Relaxed structures: C12H14Cl2N2O8

In C12H14Cl2N2O8, every N atom was replaced by P, As or Sb. Each began in the structure of C12H14Cl2N2O8, and the atoms and the lattice relaxed within its symmetry.

C12H14Cl2N2O8 (P-1), relaxed in r2SCAN+D3(BJ) (our DFT code):
{"group": "P-1", "cell": {"a": 6.054, "b": 6.582, "c": 9.719, "alpha": 98.14, "beta": 95.52, "gamma": 99.58}, "sites": [["C", "2i", 0.0447, 0.6161, 0.0256], ["C", "2i", 0.0528, 0.2482, 0.5513], ["C", "2i", 0.1381, 0.6767, 0.4115], ["C", "2i", 0.1647, 0.6343, 0.2722], ["C", "2i", 0.1757, 0.2574, 0.7937], ["C", "2i", 0.2101, 0.2146, 0.6552], ["Cl", "2i", 0.4831, 0.7928, 0.7866], ["H", "2i", 0.0443, 0.2889, 0.0348], ["H", "2i", 0.0785, 0.2165, 0.4424], ["H", "2i", 0.2243, 0.6556, 0.0184], ["H", "2i", 0.2658, 0.6507, 0.4894], ["H", "2i", 0.2902, 0.2335, 0.8798], ["H", "2i", 0.3056, 0.5719, 0.2345], ["H", "2i", 0.3585, 0.1528, 0.6303], ["N", "2i", 0.0094, 0.6676, 0.1731], ["O", "2i", 0.2403, 0.7697, 0.7589], ["O", "2i", 0.4182, 0.9917, 0.1603], ["O", "2i", 0.4265, 0.2749, 0.3416], ["O", "2i", 0.4615, 0.3369, 0.11]]}

C12H14Cl2N2O8 (P-1), relaxed in LDA (CP2K):
{"group": "P-1", "cell": {"a": 5.888, "b": 6.456, "c": 9.567, "alpha": 97.94, "beta": 95.72, "gamma": 99.7}, "sites": [["C", "2i", 0.0441, 0.6177, 0.0254], ["C", "2i", 0.0529, 0.2476, 0.5468], ["C", "2i", 0.1426, 0.6765, 0.4154], ["C", "2i", 0.1694, 0.6346, 0.2742], ["C", "2i", 0.1803, 0.2551, 0.7924], ["C", "2i", 0.2147, 0.2128, 0.652], ["Cl", "2i", 0.4783, 0.7914, 0.7866], ["H", "2i", 0.0512, 0.2869, 0.0375], ["H", "2i", 0.0796, 0.2165, 0.4349], ["H", "2i", 0.2303, 0.6615, 0.0163], ["H", "2i", 0.2761, 0.65, 0.4957], ["H", "2i", 0.3002, 0.2298, 0.8808], ["H", "2i", 0.3144, 0.5686, 0.2351], ["H", "2i", 0.369, 0.1498, 0.6268], ["N", "2i", 0.0096, 0.6694, 0.1738], ["O", "2i", 0.2266, 0.7646, 0.7571], ["O", "2i", 0.4212, 0.9867, 0.16], ["O", "2i", 0.4267, 0.2786, 0.3438], ["O", "2i", 0.4627, 0.3404, 0.1063]]}

C12H14Cl2P2O8 (P-1), relaxed in rVV10 (our DFT code):
{"group": "P-1", "cell": {"a": 5.817, "b": 7.048, "c": 10.432, "alpha": 92.06, "beta": 100.36, "gamma": 104.12}, "sites": [["C", "2i", 0.0378, 0.2309, 0.5492], ["C", "2i", 0.0777, 0.6057, 0.0208], ["C", "2i", 0.1502, 0.6813, 0.4396], ["C", "2i", 0.1722, 0.2089, 0.7867], ["C", "2i", 0.1875, 0.1785, 0.6555], ["C", "2i", 0.2063, 0.6283, 0.3209], ["Cl", "2i", 0.4771, 0.1962, 0.1965], ["H", "2i", 0.0241, 0.7109, 0.9542], ["H", "2i", 0.0688, 0.2015, 0.4514], ["H", "2i", 0.2582, 0.6506, 0.5293], ["H", "2i", 0.2705, 0.6169, 0.0255], ["H", "2i", 0.2901, 0.1617, 0.8656], ["H", "2i", 0.3253, 0.1071, 0.6354], ["H", "2i", 0.3462, 0.552, 0.3156], ["O", "2i", 0.259, 0.7677, 0.762], ["O", "2i", 0.3638, 0.1964, 0.312], ["O", "2i", 0.3797, 0.0032, 0.1187], ["O", "2i", 0.422, 0.3513, 0.1133], ["P", "2i", 0.0492, 0.6886, 0.1819]]}

C12H14Cl2P2O8 (P-1), relaxed in LDA (CP2K):
{"group": "P-1", "cell": {"a": 5.688, "b": 6.908, "c": 10.19, "alpha": 93.37, "beta": 99.96, "gamma": 104.3}, "sites": [["C", "2i", 0.0366, 0.2313, 0.5442], ["C", "2i", 0.0851, 0.6049, 0.0206], ["C", "2i", 0.1528, 0.6793, 0.443], ["C", "2i", 0.1618, 0.2035, 0.7843], ["C", "2i", 0.1832, 0.176, 0.6513], ["C", "2i", 0.2139, 0.629, 0.322], ["Cl", "2i", 0.4762, 0.1873, 0.194], ["H", "2i", 0.0395, 0.7133, 0.952], ["H", "2i", 0.072, 0.2037, 0.4435], ["H", "2i", 0.2584, 0.6442, 0.5346], ["H", "2i", 0.281, 0.6087, 0.0228], ["H", "2i", 0.2819, 0.1555, 0.8647], ["H", "2i", 0.3265, 0.1046, 0.6306], ["H", "2i", 0.3552, 0.5487, 0.3151], ["O", "2i", 0.2566, 0.7649, 0.764], ["O", "2i", 0.3606, 0.1996, 0.3099], ["O", "2i", 0.3871, 0.9809, 0.1248], ["O", "2i", 0.4093, 0.3259, 0.1003], ["P", "2i", 0.0661, 0.6985, 0.1831]]}
